Relaxed structures: InGa3Te2Se2

In InGa3Te2Se2, one Te atom in 8 (next to 3 Ga) was replaced by P, Cl or Sb. All runs used one cell of 32 atoms, in which the atoms and the lattice relaxed.

InGa3Te2Se2 (P3m1), relaxed in PBE+D3(BJ) (VASP):
{"group": "P3m1", "cell": {"a": 4.006, "c": 16.207}, "sites": [["Ga", "1a", 0, 0, 0.5851], ["Ga", "1b", "1/3", "2/3", 0.075], ["Ga", "1b", "1/3", "2/3", 0.9233], ["In", "1a", 0, 0, 0.4244], ["Se", "1a", 0, 0, 0.1405], ["Se", "1a", 0, 0, 0.8578], ["Te", "1c", "2/3", "1/3", 0.3276], ["Te", "1c", "2/3", "1/3", 0.6662]]}

P substituting for Te (next to 3 Ga) in InGa3Te2Se2 (P3m1), 1 in 8, spin-polarized, relaxed in PBE+D3(BJ) (VASP):
{"group": "P3m1", "cell": {"a": 7.902, "c": 16.141}, "sites": [["Ga", "1b", "1/3", "2/3", 0.081], ["Ga", "1b", "1/3", "2/3", 0.9288], ["Ga", "1c", "2/3", "1/3", 0.4114], ["Ga", "3d", 0.1502, 0.3004, 0.4065], ["Ga", "3d", 0.3332, 0.1666, 0.0801], ["Ga", "3d", 0.3335, 0.1667, 0.928], ["In", "1c", "2/3", "1/3", 0.5724], ["In", "3d", 0.1648, 0.3296, 0.5683], ["P", "1a", 0, 0, 0.3372], ["Se", "1c", "2/3", "1/3", 0.1472], ["Se", "1c", "2/3", "1/3", 0.8599], ["Se", "3d", 0.166, 0.3321, 0.1479], ["Se", "3d", 0.1669, 0.3338, 0.8605], ["Te", "1a", 0, 0, 0.6741], ["Te", "3d", 0.0026, 0.5013, 0.3338], ["Te", "3d", 0.0035, 0.5017, 0.671]]}

Cl substituting for Te (next to 3 Ga) in InGa3Te2Se2 (P3m1), 1 in 8, spin-polarized, relaxed in PBE+D3(BJ) (VASP):
{"group": "P3m1", "cell": {"a": 7.976, "c": 16.34}, "sites": [["Cl", "1a", 0, 0, 0.3605], ["Ga", "1b", "1/3", "2/3", 0.0771], ["Ga", "1b", "1/3", "2/3", 0.9262], ["Ga", "1c", "2/3", "1/3", 0.4136], ["Ga", "3d", 0.1768, 0.3535, 0.4149], ["Ga", "3d", 0.332, 0.166, 0.0757], ["Ga", "3d", 0.3325, 0.1663, 0.9255], ["In", "1c", "2/3", "1/3", 0.574], ["In", "3d", 0.1724, 0.3448, 0.5745], ["Se", "1c", "2/3", "1/3", 0.1402], ["Se", "1c", "2/3", "1/3", 0.8609], ["Se", "3d", 0.1658, 0.3317, 0.1423], ["Se", "3d", 0.167, 0.3339, 0.86], ["Te", "1a", 0, 0, 0.663], ["Te", "3d", 0.501, 0.0019, 0.3284], ["Te", "3d", 0.5016, 0.0031, 0.6736]]}

Sb substituting for Te (next to 3 Ga) in InGa3Te2Se2 (P3m1), 1 in 8, relaxed in PBE+D3(BJ) (VASP):
{"group": "P3m1", "cell": {"a": 7.932, "c": 16.343}, "sites": [["Ga", "1b", "1/3", "2/3", 0.0764], ["Ga", "1b", "1/3", "2/3", 0.9267], ["Ga", "1c", "2/3", "1/3", 0.4139], ["Ga", "3d", 0.1558, 0.3117, 0.413], ["Ga", "3d", 0.3334, 0.1667, 0.9274], ["Ga", "3d", 0.3337, 0.1668, 0.0777], ["In", "1c", "2/3", "1/3", 0.5734], ["In", "3d", 0.1658, 0.3317, 0.5723], ["Sb", "1a", 0, 0, 0.3194], ["Se", "1c", "2/3", "1/3", 0.1445], ["Se", "1c", "2/3", "1/3", 0.8606], ["Se", "3d", 0.1664, 0.3329, 0.8606], ["Se", "3d", 0.1672, 0.3344, 0.1436], ["Te", "1a", 0, 0, 0.6743], ["Te", "3d", 0.001, 0.5005, 0.6724], ["Te", "3d", 0.0041, 0.502, 0.3368]]}
